Relaxed structures: B5P2As2Sb

In B5P2As2Sb, one B atom in 25 (next to 2 As and 2 Sb) was replaced by C, Ga or Hg. All runs used one cell of 50 atoms, in which the atoms and the lattice relaxed.

B5P2As2Sb (Imm2), relaxed in PBEsol:
{"group": "Imm2", "cell": {"a": 3.36, "b": 3.362, "c": 23.893}, "sites": [["As", "2a", 0, 0, 0.1954], ["As", "2a", 0, 0, 0.7953], ["B", "2b", 0, 0.5, 0.1449], ["B", "2b", 0, 0.5, 0.3444], ["B", "2b", 0, 0.5, 0.5531], ["B", "2b", 0, 0.5, 0.7453], ["B", "2b", 0, 0.5, 0.9624], ["P", "2a", 0, 0, 0.0068], ["P", "2a", 0, 0, 0.5993], ["Sb", "2a", 0, 0, 0.403]]}

B5P2As2Sb (Imm2), relaxed in r2SCAN+D3(BJ):
{"group": "Imm2", "cell": {"a": 3.359, "b": 3.361, "c": 23.888}, "sites": [["As", "2a", 0, 0, 0.1955], ["As", "2a", 0, 0, 0.7954], ["B", "2b", 0, 0.5, 0.145], ["B", "2b", 0, 0.5, 0.3444], ["B", "2b", 0, 0.5, 0.5531], ["B", "2b", 0, 0.5, 0.7453], ["B", "2b", 0, 0.5, 0.9622], ["P", "2a", 0, 0, 0.0067], ["P", "2a", 0, 0, 0.5994], ["Sb", "2a", 0, 0, 0.4029]]}

C substituting for B (next to 2 As and 2 Sb) in B5P2As2Sb (Imm2), 1 in 25, relaxed in r2SCAN:
50
Lattice="-6.7406 3.3714 0 -3.3654 -6.7329 0 -5.053 -1.6808 11.9721" pbc="T T T"
P -10.106 -3.362 0.156
P -6.742 -3.362 0.163
P -3.37 -3.366 0.169
P -6.736 0.004 0.169
P -3.364 0 0.163
B -8.421 -3.364 1.273
B -5.053 -3.362 1.276
B -8.423 0.005 1.274
B -5.053 0 1.276
B -1.685 0.002 1.273
P -5.052 -5.048 2.378
P -8.422 -1.678 2.378
P -5.053 -1.681 2.377
P -1.684 -1.684 2.378
P -5.054 1.687 2.378
B -6.736 -5.047 3.467
B -10.105 -1.678 3.469
B -6.735 -1.676 3.465
B -3.371 -1.685 3.465
B -6.741 1.688 3.469
As -10.106 -3.362 4.687
As -6.739 -3.359 4.673
As -3.37 -3.371 4.682
As -6.736 0.009 4.682
As -3.367 -0.003 4.673
B -11.801 -3.365 5.878
B -8.411 -3.358 5.878
B -5.066 -3.362 5.876
B -8.423 0.005 5.871
B -5.04 0.001 5.876
As -8.404 -5.047 7.068
As -5.068 -5.048 7.068
As -8.439 -1.676 7.068
As -5.053 -1.681 7.066
As -8.407 1.686 7.068
C -6.736 -5.047 8.239
B -6.744 -1.706 8.238
B -10.103 1.715 8.238
B -10.079 -5.054 8.258
B -10.133 -1.669 8.258
Sb -6.738 -3.377 9.649
Sb -13.474 -3.346 9.649
Sb -10.108 -6.749 9.658
Sb -10.106 -3.362 9.659
Sb -10.104 0.026 9.658
B -8.422 -6.718 11.065
B -8.422 -3.375 11.068
B -11.79 -3.348 11.068
B -11.79 -0.005 11.065
B -8.423 0.005 11.074

C substituting for B (next to 2 As and 2 Sb) in B5P2As2Sb (Imm2), 1 in 25, relaxed in PBEsol:
50
Lattice="-6.7173 3.3626 0 -3.3517 -6.7114 0 -5.0345 -1.6744 11.9085" pbc="T T T"
P -3.356 -3.354 0.175
P -10.069 -3.349 0.161
P -6.717 -3.35 0.169
P -6.713 0.006 0.175
P -3.352 0.001 0.169
B -8.391 -3.352 1.268
B -5.034 -3.35 1.27
B -8.393 0.007 1.269
B -5.035 0.001 1.27
B -1.678 0.003 1.268
P -5.032 -5.032 2.361
P -8.392 -1.67 2.361
P -5.035 -1.674 2.36
P -1.677 -1.678 2.361
P -5.037 1.683 2.361
B -6.71 -5.03 3.442
B -10.069 -1.671 3.445
B -6.71 -1.669 3.441
B -3.359 -1.679 3.441
B -6.718 1.684 3.445
As -6.714 -3.347 4.64
As -3.355 -0.002 4.64
As -3.358 -3.36 4.652
As -10.069 -3.349 4.656
As -6.711 0.011 4.652
B -11.759 -3.351 5.845
B -5.049 -3.351 5.842
B -8.379 -3.346 5.845
B -8.393 0.007 5.836
B -5.02 0.002 5.842
As -8.37 -5.029 7.031
As -5.051 -5.031 7.031
As -8.41 -1.668 7.027
As -5.035 -1.674 7.026
As -8.376 1.682 7.027
B -10.041 -5.037 8.215
C -6.71 -5.03 8.196
B -10.097 -1.661 8.215
B -6.72 -1.697 8.193
B -10.066 1.711 8.193
Sb -10.071 -6.726 9.612
Sb -6.713 -3.363 9.6
Sb -13.425 -3.335 9.6
Sb -10.069 -3.349 9.613
Sb -10.067 0.028 9.612
B -8.389 -6.695 11.014
B -8.391 -3.363 11.018
B -11.748 -3.335 11.018
B -11.749 -0.002 11.014
B -8.393 0.007 11.026

C substituting for B (next to 2 As and 2 Sb) in B5P2As2Sb (Imm2), 1 in 25, relaxed in r2SCAN+D3(BJ):
50
Lattice="-6.7109 3.3567 0 -3.3506 -6.7036 0 -5.0307 -1.6735 11.9224" pbc="T T T"
P -3.356 -3.351 0.169
P -10.061 -3.347 0.156
P -6.712 -3.347 0.163
P -6.706 0.004 0.169
P -3.349 0 0.163
B -8.384 -3.349 1.268
B -5.031 -3.347 1.271
B -8.386 0.005 1.269
B -5.03 0 1.271
B -1.677 0.002 1.268
P -5.029 -5.026 2.368
P -8.385 -1.67 2.368
P -5.031 -1.673 2.367
P -1.676 -1.677 2.368
P -5.032 1.679 2.368
B -6.705 -1.669 3.45
B -3.356 -1.678 3.45
B -6.706 -5.025 3.452
B -10.061 -1.671 3.454
B -6.712 1.681 3.454
As -3.355 -3.356 4.662
As -10.061 -3.347 4.667
As -6.709 -3.344 4.652
As -6.706 0.009 4.662
As -3.353 -0.003 4.652
B -8.386 0.005 5.846
B -11.749 -3.35 5.853
B -8.374 -3.344 5.853
B -5.044 -3.348 5.851
B -5.017 0.001 5.851
As -8.366 -5.025 7.038
As -5.046 -5.026 7.038
As -8.403 -1.669 7.038
As -5.031 -1.673 7.036
As -8.37 1.679 7.038
B -10.034 -5.033 8.223
C -6.706 -5.025 8.203
B -10.089 -1.661 8.223
B -6.715 -1.698 8.203
B -10.058 1.708 8.203
Sb -10.064 -6.72 9.619
Sb -6.708 -3.362 9.61
Sb -13.415 -3.332 9.61
Sb -10.061 -3.347 9.619
Sb -10.059 0.026 9.619
B -8.384 -6.689 11.021
B -8.385 -3.36 11.024
B -11.738 -3.334 11.024
B -11.739 -0.005 11.021
B -8.386 0.005 11.031

Ga substituting for B (next to 2 As and 2 Sb) in B5P2As2Sb (Imm2), 1 in 25, relaxed in r2SCAN:
50
Lattice="-6.7995 3.3954 0 -3.3994 -6.7899 0 -5.0994 -1.6973 12.102" pbc="T T T"
P -10.199 -3.395 0.212
P -6.777 -3.405 0.186
P -3.405 -3.396 0.18
P -6.794 0.001 0.18
P -3.422 0.01 0.186
B -8.492 -3.387 1.301
B -5.096 -3.405 1.302
B -8.499 0 1.289
B -5.103 0.011 1.302
B -1.707 -0.008 1.301
P -5.101 -5.093 2.409
P -8.497 -1.698 2.402
P -5.099 -1.697 2.41
P -1.701 -1.696 2.402
P -5.098 1.699 2.409
B -6.799 -5.092 3.511
B -10.205 -1.69 3.492
B -6.809 -1.706 3.502
B -3.39 -1.688 3.502
B -6.793 1.691 3.492
As -10.199 -3.395 4.676
As -6.795 -3.4 4.728
As -3.383 -3.376 4.704
As -6.816 -0.018 4.704
As -3.404 0.005 4.728
B -11.871 -3.414 5.889
B -8.527 -3.375 5.889
B -5.061 -3.37 5.897
B -8.499 0 5.934
B -5.138 -0.024 5.897
As -8.689 -5.09 7.017
As -11.709 -1.7 7.017
As -8.456 -1.702 7.149
As -8.543 1.703 7.149
As -5.099 -1.697 7.154
B -10.269 -5.073 8.322
Ga -6.799 -5.092 8.317
B -10.129 -1.716 8.322
B -6.778 -1.664 8.345
B -10.221 1.665 8.345
Sb -10.194 -6.755 9.744
Sb -10.199 -3.395 9.747
Sb -10.203 -0.034 9.744
Sb -13.6 -3.54 9.902
Sb -6.798 -3.249 9.902
B -8.53 -6.811 11.233
B -11.863 -3.417 11.229
B -8.534 -3.372 11.229
B -11.867 0.021 11.233
B -8.499 0 11.181

Ga substituting for B (next to 2 As and 2 Sb) in B5P2As2Sb (Imm2), 1 in 25, relaxed in PBEsol:
50
Lattice="-6.7711 3.3811 0 -3.3851 -6.7614 0 -5.0781 -1.6901 12.0516" pbc="T T T"
P -10.156 -3.38 0.216
P -6.748 -3.391 0.19
P -3.392 -3.382 0.184
P -6.765 0.001 0.184
P -3.408 0.011 0.19
B -8.455 -3.372 1.296
B -5.074 -3.391 1.299
B -8.464 0 1.284
B -5.082 0.011 1.299
B -1.701 -0.008 1.296
P -5.08 -5.072 2.397
P -8.462 -1.691 2.389
P -5.078 -1.69 2.398
P -1.694 -1.689 2.389
P -5.077 1.692 2.397
B -6.771 -5.071 3.491
B -10.163 -1.682 3.471
B -6.781 -1.7 3.481
B -3.375 -1.68 3.481
B -6.765 1.683 3.471
As -10.156 -3.38 4.65
As -6.766 -3.386 4.705
As -3.367 -3.362 4.679
As -6.789 -0.019 4.679
As -3.39 0.005 4.705
B -11.822 -3.402 5.86
B -8.49 -3.358 5.86
B -5.04 -3.354 5.869
B -8.464 0 5.908
B -5.117 -0.026 5.869
As -8.661 -5.068 6.981
As -11.652 -1.693 6.981
As -8.417 -1.696 7.118
As -5.078 -1.69 7.123
As -8.51 1.697 7.118
B -10.229 -5.051 8.288
Ga -6.771 -5.071 8.282
B -10.084 -1.71 8.288
B -6.748 -1.658 8.311
B -10.18 1.659 8.311
Sb -10.151 -6.725 9.706
Sb -10.156 -3.38 9.71
Sb -10.161 -0.036 9.706
Sb -13.544 -3.53 9.87
Sb -6.769 -3.231 9.87
B -8.464 0 11.141
B -8.498 -6.781 11.196
B -11.811 -3.401 11.192
B -8.502 -3.359 11.192
B -11.814 0.021 11.196

Ga substituting for B (next to 2 As and 2 Sb) in B5P2As2Sb (Imm2), 1 in 25, relaxed in r2SCAN+D3(BJ):
50
Lattice="-6.7695 3.3806 0 -3.3844 -6.7604 0 -5.0769 -1.6899 12.0504" pbc="T T T"
P -10.154 -3.38 0.212
P -6.747 -3.39 0.187
P -3.39 -3.381 0.18
P -6.764 0.001 0.18
P -3.407 0.011 0.187
B -8.454 -3.372 1.296
B -5.073 -3.39 1.298
B -8.462 0 1.283
B -5.081 0.011 1.298
B -1.7 -0.007 1.296
P -5.078 -5.071 2.399
P -8.46 -1.691 2.392
P -5.077 -1.69 2.4
P -1.694 -1.689 2.392
P -5.076 1.691 2.399
B -6.769 -5.07 3.495
B -10.16 -1.682 3.476
B -6.779 -1.699 3.486
B -3.375 -1.681 3.486
B -6.763 1.683 3.476
As -10.154 -3.38 4.654
As -6.765 -3.385 4.707
As -3.367 -3.361 4.682
As -6.786 -0.018 4.682
As -3.389 0.005 4.707
B -11.819 -3.4 5.863
B -8.489 -3.359 5.863
B -5.039 -3.355 5.871
B -8.462 0 5.909
B -5.115 -0.025 5.871
As -8.652 -5.067 6.986
As -11.656 -1.692 6.986
As -8.418 -1.695 7.118
As -5.077 -1.69 7.123
As -8.506 1.696 7.118
B -10.224 -5.051 8.286
Ga -6.769 -5.07 8.281
B -10.084 -1.709 8.286
B -6.747 -1.657 8.308
B -10.176 1.658 8.308
Sb -10.149 -6.725 9.703
Sb -10.154 -3.38 9.706
Sb -10.158 -0.035 9.703
Sb -13.54 -3.525 9.861
Sb -6.768 -3.234 9.861
B -8.462 0 11.135
B -8.494 -6.78 11.188
B -11.81 -3.402 11.183
B -8.498 -3.358 11.183
B -11.814 0.021 11.188

Hg substituting for B (next to 2 As and 2 Sb) in B5P2As2Sb (Imm2), 1 in 25, spin-polarized, relaxed in r2SCAN:
50
Lattice="-6.8477 3.3704 0 -3.4237 -6.7407 0 -5.1357 -1.6851 12.2046" pbc="T T T"
P -10.271 -3.37 0.248
P -6.811 -3.383 0.207
P -3.445 -3.373 0.21
P -6.827 0.003 0.21
P -3.46 0.013 0.207
B -8.547 -3.362 1.321
B -5.135 -3.383 1.333
B -8.559 0 1.305
B -5.136 0.013 1.333
B -1.724 -0.009 1.321
P -8.554 -5.055 2.437
P -5.142 -5.056 2.437
P -8.557 -1.689 2.422
P -5.136 -1.685 2.444
P -1.714 -1.681 2.422
B -6.848 -5.055 3.542
B -10.282 -1.674 3.499
B -6.868 -1.703 3.523
B -3.403 -1.668 3.523
B -6.837 1.674 3.499
As -10.271 -3.37 4.675
As -3.394 -3.343 4.722
As -6.877 -0.028 4.722
As -6.842 -3.38 4.773
As -3.429 0.01 4.773
B -11.93 -3.391 5.905
B -8.613 -3.35 5.905
B -5.063 -3.338 5.917
B -5.208 -0.032 5.917
B -8.56 0 5.976
As -8.872 -5.056 7.011
As -11.67 -1.685 7.011
As -8.49 -1.704 7.203
As -5.136 -1.685 7.205
As -8.629 1.704 7.203
Hg -6.848 -5.055 8.281
B -10.391 -5.051 8.375
B -10.152 -1.689 8.375
B -6.809 -1.722 8.4
B -10.31 1.723 8.4
Sb -10.265 -6.737 9.834
Sb -10.271 -3.37 9.83
Sb -10.278 -0.003 9.834
Sb -13.697 -3.516 10.099
Sb -6.846 -3.224 10.099
B -8.56 0 11.282
B -8.611 -6.767 11.365
B -11.922 -3.39 11.354
B -8.62 -3.35 11.354
B -11.932 0.026 11.365

Hg substituting for B (next to 2 As and 2 Sb) in B5P2As2Sb (Imm2), 1 in 25, spin-polarized, relaxed in PBEsol:
50
Lattice="-6.8262 3.3504 0 -3.4121 -6.6989 0 -5.1191 -1.6742 12.1459" pbc="T T T"
P -6.789 -3.363 0.215
P -3.435 -3.353 0.22
P -6.803 0.004 0.22
P -3.45 0.015 0.215
P -10.238 -3.348 0.255
B -5.119 -3.361 1.33
B -8.517 -3.341 1.312
B -8.532 0.001 1.297
B -5.119 0.012 1.33
B -1.721 -0.008 1.312
P -8.524 -5.022 2.424
P -5.126 -5.025 2.424
P -8.529 -1.678 2.408
P -5.119 -1.674 2.433
P -1.709 -1.671 2.408
B -6.825 -5.024 3.516
B -10.248 -1.661 3.47
B -6.846 -1.693 3.495
B -3.392 -1.655 3.495
B -6.816 1.663 3.47
As -10.238 -3.348 4.642
As -6.819 -3.358 4.746
As -3.381 -3.322 4.691
As -6.857 -0.026 4.691
As -3.419 0.009 4.746
B -11.891 -3.373 5.868
B -8.585 -3.324 5.868
B -5.047 -3.313 5.881
B -8.532 0.001 5.943
B -5.191 -0.035 5.881
As -8.855 -5.023 6.969
As -11.621 -1.674 6.969
As -8.458 -1.694 7.166
As -5.119 -1.674 7.168
As -8.606 1.696 7.166
Hg -6.825 -5.024 8.228
B -10.363 -5.02 8.337
B -10.114 -1.677 8.337
B -6.784 -1.728 8.359
B -10.28 1.73 8.359
Sb -10.232 -6.7 9.795
Sb -10.238 -3.348 9.792
Sb -10.245 0.004 9.795
Sb -13.651 -3.489 10.066
Sb -6.826 -3.208 10.066
B -8.532 0.001 11.237
B -8.587 -6.722 11.321
B -11.878 -3.365 11.312
B -8.598 -3.332 11.312
B -11.889 0.025 11.321

Hg substituting for B (next to 2 As and 2 Sb) in B5P2As2Sb (Imm2), 1 in 25, spin-polarized, relaxed in r2SCAN+D3(BJ):
50
Lattice="-6.8183 3.3541 0 -3.4091 -6.7081 0 -5.1137 -1.677 12.1484" pbc="T T T"
P -10.227 -3.354 0.249
P -6.782 -3.367 0.208
P -3.43 -3.357 0.211
P -6.797 0.003 0.211
P -3.445 0.013 0.208
B -5.114 -3.366 1.328
B -8.51 -3.346 1.314
B -8.523 0 1.298
B -5.114 0.012 1.328
B -1.718 -0.008 1.314
P -8.516 -5.031 2.426
P -5.12 -5.032 2.426
P -8.52 -1.681 2.411
P -5.114 -1.677 2.434
P -1.707 -1.673 2.411
B -6.818 -5.031 3.525
B -10.238 -1.665 3.48
B -6.839 -1.695 3.505
B -3.388 -1.659 3.505
B -6.808 1.665 3.48
As -10.227 -3.354 4.65
As -3.379 -3.326 4.698
As -6.848 -0.028 4.698
As -6.812 -3.364 4.751
As -3.415 0.01 4.751
B -11.879 -3.376 5.875
B -8.576 -3.332 5.875
B -5.041 -3.32 5.888
B -8.523 0 5.948
B -5.186 -0.034 5.888
As -8.839 -5.031 6.976
As -11.615 -1.677 6.976
As -8.451 -1.696 7.169
As -5.114 -1.677 7.171
As -8.594 1.696 7.169
Hg -6.818 -5.031 8.238
B -10.349 -5.027 8.338
B -10.106 -1.681 8.338
B -6.778 -1.718 8.361
B -10.267 1.718 8.361
Sb -10.221 -6.707 9.79
Sb -10.227 -3.354 9.787
Sb -10.234 -0.001 9.79
Sb -13.638 -3.497 10.056
Sb -6.817 -3.211 10.056
B -8.523 0 11.232
B -8.576 -6.734 11.315
B -11.869 -3.372 11.305
B -8.585 -3.336 11.305
B -11.879 0.026 11.315
